Relaxed structures: In2SSe2

Hydrostatic pressure was applied to In2SSe2. The atoms and the lattice relaxed at each pressure.

In2SSe2 (P3m1), unstable to distortion according to a learned potential, relaxed in r2SCAN+D4 (VASP):
{"group": "P3m1", "cell": {"a": 3.91, "c": 9.423}, "sites": [["In", "1a", 0, 0, 0.1951], ["In", "1b", "1/3", "2/3", 0.7973], ["S", "1a", 0, 0, 0.6734], ["Se", "1b", "1/3", "2/3", 0.3381], ["Se", "1c", "2/3", "1/3", 0.9961]]}

In2SSe2 (P3m1), unstable to distortion according to a learned potential, relaxed in PBE+D4 (CP2K):
{"group": "P3m1", "cell": {"a": 3.923, "c": 9.262}, "sites": [["In", "1b", "1/3", "2/3", 0.8016], ["In", "1c", "2/3", "1/3", 0.206], ["S", "1b", "1/3", "2/3", 0.3352], ["Se", "1a", 0, 0, 0.0043], ["Se", "1c", "2/3", "1/3", 0.6529]]}

In2SSe2 (P3m1), at 1.5 GPa, relaxed in PBE+D3(BJ) (Quantum ESPRESSO):
{"group": "P3m1", "cell": {"a": 3.885, "c": 9.026}, "sites": [["In", "1a", 0, 0, 0.2016], ["In", "1b", "1/3", "2/3", 0.7904], ["S", "1a", 0, 0, 0.6587], ["Se", "1b", "1/3", "2/3", 0.3535], ["Se", "1c", "2/3", "1/3", 0.9957]]}

In2SSe2 (P3m1), at 1.5 GPa, relaxed in r2SCAN+D4 (VASP):
{"group": "P3m1", "cell": {"a": 3.886, "c": 9.159}, "sites": [["In", "1b", "1/3", "2/3", 0.8007], ["In", "1c", "2/3", "1/3", 0.2072], ["S", "1b", "1/3", "2/3", 0.3347], ["Se", "1a", 0, 0, 0.004], ["Se", "1c", "2/3", "1/3", 0.6534]]}

In2SSe2 (P3m1), at 1.5 GPa, relaxed in PBE+D4 (CP2K):
{"group": "P3m1", "cell": {"a": 3.896, "c": 9.057}, "sites": [["In", "1b", "1/3", "2/3", 0.7988], ["In", "1c", "2/3", "1/3", 0.209], ["S", "1b", "1/3", "2/3", 0.3414], ["Se", "1a", 0, 0, 0.0044], ["Se", "1c", "2/3", "1/3", 0.6465]]}

In2SSe2 (P3m1), at 3 GPa, relaxed in PBE+D3(BJ) (Quantum ESPRESSO):
{"group": "P3m1", "cell": {"a": 3.863, "c": 8.813}, "sites": [["In", "1a", 0, 0, 0.2039], ["In", "1b", "1/3", "2/3", 0.7879], ["S", "1a", 0, 0, 0.6517], ["Se", "1b", "1/3", "2/3", 0.3607], ["Se", "1c", "2/3", "1/3", 0.9958]]}

In2SSe2 (P3m1), at 3 GPa, relaxed in r2SCAN+D4 (VASP):
{"group": "P3m1", "cell": {"a": 3.863, "c": 9.004}, "sites": [["In", "1a", 0, 0, 0.2013], ["In", "1b", "1/3", "2/3", 0.7907], ["S", "1a", 0, 0, 0.6607], ["Se", "1b", "1/3", "2/3", 0.3513], ["Se", "1c", "2/3", "1/3", 0.996]]}

In2SSe2 (P3m1), at 3 GPa, relaxed in PBE+D4 (CP2K):
{"group": "P3m1", "cell": {"a": 3.875, "c": 8.847}, "sites": [["In", "1a", 0, 0, 0.2036], ["In", "1b", "1/3", "2/3", 0.7884], ["S", "1a", 0, 0, 0.6518], ["Se", "1b", "1/3", "2/3", 0.3605], ["Se", "1c", "2/3", "1/3", 0.9958]]}

In2SSe2 (P3m1), at 6 GPa, relaxed in PBE+D3(BJ) (Quantum ESPRESSO):
{"group": "P3m1", "cell": {"a": 3.817, "c": 8.648}, "sites": [["In", "1a", 0, 0, 0.2052], ["In", "1b", "1/3", "2/3", 0.7864], ["S", "1a", 0, 0, 0.6468], ["Se", "1b", "1/3", "2/3", 0.3657], ["Se", "1c", "2/3", "1/3", 0.9958]]}

In2SSe2 (P3m1), at 6 GPa, relaxed in r2SCAN+D4 (VASP):
{"group": "P3m1", "cell": {"a": 3.822, "c": 8.798}, "sites": [["In", "1b", "1/3", "2/3", 0.7965], ["In", "1c", "2/3", "1/3", 0.2117], ["S", "1b", "1/3", "2/3", 0.3453], ["Se", "1a", 0, 0, 0.0041], ["Se", "1c", "2/3", "1/3", 0.6425]]}

In2SSe2 (P3m1), at 6 GPa, relaxed in PBE+D4 (CP2K):
{"group": "P3m1", "cell": {"a": 3.829, "c": 8.683}, "sites": [["In", "1a", 0, 0, 0.2048], ["In", "1b", "1/3", "2/3", 0.7871], ["S", "1a", 0, 0, 0.6469], ["Se", "1b", "1/3", "2/3", 0.3655], ["Se", "1c", "2/3", "1/3", 0.9957]]}
